Crystal record: PtNi8CuSn2 (P3m1)

This crystal was derived from PdNi8CuSn2 (P3m1; itself made from Ni3Sn by substitution) by replacing Pd by Ag, then replacing Ag by Pt.

We optimised the atoms and lattice with plane-wave r2SCAN in our DFT code, keeping the symmetry. We then ran the hybrid HSE06 (our DFT code) on the result. For comparison we relaxed it with PBEsol (our DFT code).

Computing times, on virtual CPUs of a shared AMD EPYC server
Method | k-points | One run
r2SCAN (our DFT code) | 9×9×3 | 98 s on 1 CPU
r2SCAN (VASP) | 9×9×3 | not given
PBEsol (our DFT code) | 9×9×3 | 62 s on 1 CPU
r2SCAN+rVV10 (our DFT code) | 9×9×3 | 57 s on 1 CPU
HSE06 (our DFT code) | 9×9×3 | 98 s on 8 CPUs
RPA@r2SCAN (VASP) | n/a | not given
One run is the wall time to compute the 12-atom cell from scratch, at fixed geometry with those k-points, plus any analysis of its bands, orbitals and charges, which differs between methods. The RPA's time for a cell covers about twenty starts of its program, on the primitive cell and several k-meshes, which count as one run.

A machine-learned potential finds that this structure, once disturbed, distorts and gains at least 63 meV per atom. The properties listed below are for a state with no moment on Ni. HSE06 tends to make a metal's bands too wide and its moments too large, so a GGA is often nearer to measurement. The density of states is a broadened average over interpolated bands, and can be 20% or more from the value at the Fermi level itself.

data_PtNi8CuSn2
_symmetry_space_group_name_H-M 'P3m1'
_symmetry_Int_Tables_number 156
_cell_length_a 4.119
_cell_length_b 4.119
_cell_length_c 10.163
_cell_angle_alpha 90
_cell_angle_beta 90
_cell_angle_gamma 120
loop_
_atom_site_label
_atom_site_fract_x
_atom_site_fract_y
_atom_site_fract_z
Ni1 0.3333 0.6667 0.8336
Ni2 0 0 0.7512
Ni3 0 0 0.4912
Ni4 0.3333 0.6667 0.5811
Ni5 0.6667 0.3333 0.4145
Ni6 0.6667 0.3333 0.1737
Ni7 0 0 0.2519
Ni8 0.3333 0.6667 0.0884
Cu1 0.6667 0.3333 0.9141
Pt1 0.3333 0.6667 0.3342
Sn1 0 0 0.0054
Sn2 0.6667 0.3333 0.6607

Method | Formation energy (eV/atom) | Volume per atom (Å³) | Density of states within 0.4 eV of E_F (states/eV per atom)
r2SCAN | 0.002 | 12.45 | 1.07
HSE06 | n/a | n/a | 0.61
PBEsol | −0.065 | 12.32 | 1.18

It has no band gap in r2SCAN, and the states at the Fermi level are mainly Ni d. It has none in HSE06 either.

At 0 K, the machine-learned potential PET-OMat-S finds it unstable against strain. The RPA's numerical error is about 5 meV per atom in a crystal with a clear gap and 15 in one without, or at times three times that, so it doesn't resolve smaller differences. Its formation energies count from magnetic elements whose own energies can be 0.1 to 0.2 eV per atom off. In RPA@r2SCAN (VASP), at the r2SCAN geometry, this crystal's formation energy from the elements is −0.075 eV/atom.